Relaxed structures: PtAu

Films of PtAu with (11-20) faces were cut to different thicknesses. Each has the bulk's composition, and bare surfaces. The in-plane lattice was held at the bulk's, and all atoms relaxed.

The (11-20) surface of PtAu (P-6m2), 4.2 Å film, relaxed in PBEsol:
6
Lattice="4.7904 0 0 0 4.8114 0 0 0 15.7794" pbc="T T F"
Au 2.395 2.556 6.49
Pt 0 3.85 6.639
Au 2.395 0.156 7.89
Pt 0 1.466 7.89
Pt 0 3.85 9.141
Au 2.395 2.556 9.289

The (11-20) surface of PtAu (P-6m2), 6.9 Å film, relaxed in PBEsol:
10
Lattice="4.7904 0 0 0 4.8114 0 0 0 18.5589" pbc="T T F"
Au 2.395 2.536 6.472
Pt 0 3.869 6.725
Au 2.395 0.125 7.684
Pt 0 1.494 7.885
Au 2.395 2.467 9.279
Pt 0 3.938 9.279
Pt 0 1.494 10.674
Au 2.395 0.125 10.875
Pt 0 3.869 11.834
Au 2.395 2.536 12.087

The (11-20) surface of PtAu (P-6m2), 12.5 Å film, relaxed in PBEsol:
18
Lattice="4.7904 0 0 0 4.8114 0 0 0 24.1178" pbc="T T F"
Au 2.395 2.555 6.365
Pt 0 3.821 6.779
Au 2.395 0.15 7.547
Pt 0 1.471 7.999
Au 2.395 2.484 9.172
Pt 0 3.958 9.392
Au 2.395 0.062 10.591
Pt 0 1.548 10.718
Au 2.395 2.454 12.059
Pt 0 3.938 12.059
Pt 0 1.548 13.4
Au 2.395 0.062 13.526
Pt 0 3.958 14.726
Au 2.395 2.484 14.946
Pt 0 1.471 16.119
Au 2.395 0.15 16.57
Pt 0 3.821 17.339
Au 2.395 2.555 17.753
